Relaxed structures: SnSi5C6

In SnSi5C6, one C atom in 12 (next to 4 Si) was replaced by B, N or P. All runs used one cell of 24 atoms, in which the atoms and the lattice relaxed.

SnSi5C6 (C222), relaxed in PBEsol (VASP):
{"group": "C222", "cell": {"a": 4.471, "b": 13.379, "c": 4.469}, "sites": [["C", "4k", 0.25, 0.25, 0.2576], ["C", "8l", 0.2289, 0.0913, 0.7724], ["Si", "2a", 0, 0, 0], ["Si", "4g", 0, 0.3292, 0], ["Si", "4h", 0, 0.1691, 0.5], ["Sn", "2c", 0, 0.5, 0.5]]}

B substituting for C (next to 4 Si) in SnSi5C6 (C222), 1 in 12, relaxed in r2SCAN (VASP):
24
Lattice="4.477 0.0022 4.4889 -4.477 -0.0022 4.4889 2.2353 -6.7851 0" pbc="T T T"
C 1.211 -5.568 0.995
C 1.024 -1.217 0.995
Si 2.251 -4.538 2.212
Si -0.015 -2.247 2.212
Sn -0.013 -6.754 2.254
Sn 2.248 -0.032 2.254
B 1.118 -3.393 3.343
C 3.274 -5.566 3.466
C -1.243 -5.543 3.473
C -1.039 -1.219 3.466
C 3.478 -1.242 3.473
Si -0.023 -4.51 4.508
Si 4.476 -4.468 4.483
Si -2.24 -2.317 4.483
Si 2.258 -2.275 4.508
Si 0 0 4.5
C 1.208 -5.563 5.538
C 1.027 -1.222 5.538
C -1.126 -3.391 5.648
C 3.361 -3.394 5.648
Si 2.234 -4.483 6.736
Si 0.001 -2.302 6.736
C 1.118 -3.393 7.821
Si 0 0 8.954

B substituting for C (next to 4 Si) in SnSi5C6 (C222), 1 in 12, relaxed in PBEsol (VASP):
24
Lattice="4.4748 0.002 4.4843 -4.4748 -0.002 4.4843 2.2344 -6.7871 0" pbc="T T T"
C 1.21 -5.57 0.995
C 1.025 -1.217 0.995
Si 2.252 -4.541 2.211
Si -0.017 -2.246 2.211
Sn -0.014 -6.754 2.253
Sn 2.249 -0.033 2.253
B 1.117 -3.394 3.338
C 3.275 -5.569 3.463
C -1.243 -5.543 3.468
C -1.041 -1.218 3.463
C 3.478 -1.244 3.468
Si -0.024 -4.51 4.504
Si 4.474 -4.468 4.479
Si -2.239 -2.319 4.479
Si 2.259 -2.277 4.504
Si 0 0 4.495
C 1.206 -5.565 5.531
C 1.029 -1.222 5.531
C -1.125 -3.392 5.642
C 3.36 -3.395 5.642
Si 2.232 -4.484 6.728
Si 0.002 -2.303 6.728
C 1.117 -3.394 7.814
Si 0 0 8.944

N substituting for C (next to 4 Si) in SnSi5C6 (C222), 1 in 12, relaxed in r2SCAN (VASP):
24
Lattice="4.4594 0.0057 4.4605 -4.4594 -0.0057 4.4605 2.2212 -6.6597 0" pbc="T T T"
Si 0 0 0.014
C 1.195 -5.433 1.029
C 1.026 -1.227 1.029
Si 2.237 -4.416 2.216
Si -0.016 -2.244 2.216
N 1.111 -3.33 3.302
C -1.206 -5.45 3.44
C 3.228 -5.424 3.447
C -1.006 -1.236 3.447
C 3.428 -1.21 3.44
Si -0.034 -4.412 4.485
Si 4.453 -4.382 4.458
Si -2.232 -2.278 4.458
Si 2.255 -2.248 4.485
Si 0 0 4.456
C 1.205 -5.431 5.461
C 1.016 -1.229 5.461
C -1.123 -3.326 5.615
C 3.345 -3.333 5.615
Sn -0.013 -6.644 6.683
Si 2.224 -4.406 6.691
Si -0.003 -2.254 6.691
Sn 2.234 -0.016 6.683
C 1.111 -3.33 7.771

N substituting for C (next to 4 Si) in SnSi5C6 (C222), 1 in 12, relaxed in PBEsol (VASP):
24
Lattice="4.4595 0.0054 4.4608 -4.4595 -0.0054 4.4608 2.2217 -6.6574 0" pbc="T T T"
Si 0 0 0.014
C 1.194 -5.432 1.03
C 1.028 -1.226 1.03
Si 2.236 -4.414 2.217
Si -0.014 -2.244 2.217
N 1.111 -3.329 3.304
C -1.205 -5.45 3.439
C 3.229 -5.422 3.448
C -1.007 -1.235 3.448
C 3.426 -1.208 3.439
Si -0.031 -4.406 4.483
Si 4.454 -4.379 4.458
Si -2.232 -2.279 4.458
Si 2.253 -2.251 4.483
Si 0 0 4.456
C 1.206 -5.429 5.462
C 1.016 -1.228 5.462
C -1.123 -3.325 5.615
C 3.345 -3.333 5.615
Sn -0.013 -6.639 6.683
Si 2.224 -4.406 6.692
Si -0.003 -2.252 6.692
Sn 2.235 -0.018 6.683
C 1.111 -3.329 7.772

P substituting for C (next to 4 Si) in SnSi5C6 (C222), 1 in 12, relaxed in r2SCAN (VASP):
24
Lattice="4.5431 -0.0054 4.5454 -4.5431 0.0054 4.5454 2.2797 -6.7896 0" pbc="T T T"
C 1.234 -5.581 0.994
C 1.046 -1.208 0.994
Si 2.412 -4.65 2.141
Si -0.132 -2.14 2.141
Sn -0.014 -6.724 2.29
Sn 2.294 -0.065 2.29
P 1.14 -3.395 3.372
C 3.351 -5.593 3.507
C -1.269 -5.542 3.51
C -1.071 -1.197 3.507
C 3.549 -1.248 3.51
Si 4.553 -4.482 4.533
Si -2.273 -2.308 4.533
Si 0 0 4.553
Si -0.126 -4.61 4.687
Si 2.406 -2.18 4.687
C 1.235 -5.58 5.615
C 1.044 -1.21 5.615
C -1.128 -3.383 5.721
C 3.408 -3.407 5.721
Si 2.262 -4.486 6.823
Si 0.018 -2.303 6.823
C 1.14 -3.395 7.917
Si 0 0 9.059

P substituting for C (next to 4 Si) in SnSi5C6 (C222), 1 in 12, relaxed in PBEsol (VASP):
24
Lattice="4.5412 -0.0063 4.5435 -4.5412 0.0063 4.5435 2.28 -6.7857 0" pbc="T T T"
C 1.231 -5.58 0.992
C 1.049 -1.206 0.992
Si 2.414 -4.652 2.138
Si -0.134 -2.134 2.138
Sn -0.014 -6.718 2.291
Sn 2.294 -0.068 2.291
P 1.14 -3.393 3.369
C 3.352 -5.591 3.506
C -1.269 -5.536 3.507
C -1.072 -1.195 3.506
C 3.549 -1.25 3.507
Si 4.551 -4.477 4.531
Si -2.272 -2.309 4.531
Si 0 0 4.551
Si -0.126 -4.608 4.688
Si 2.406 -2.178 4.688
C 1.235 -5.578 5.613
C 1.045 -1.207 5.613
C -1.128 -3.377 5.719
C 3.408 -3.409 5.719
Si 2.261 -4.484 6.82
Si 0.019 -2.302 6.82
C 1.14 -3.393 7.914
Si 0 0 9.054
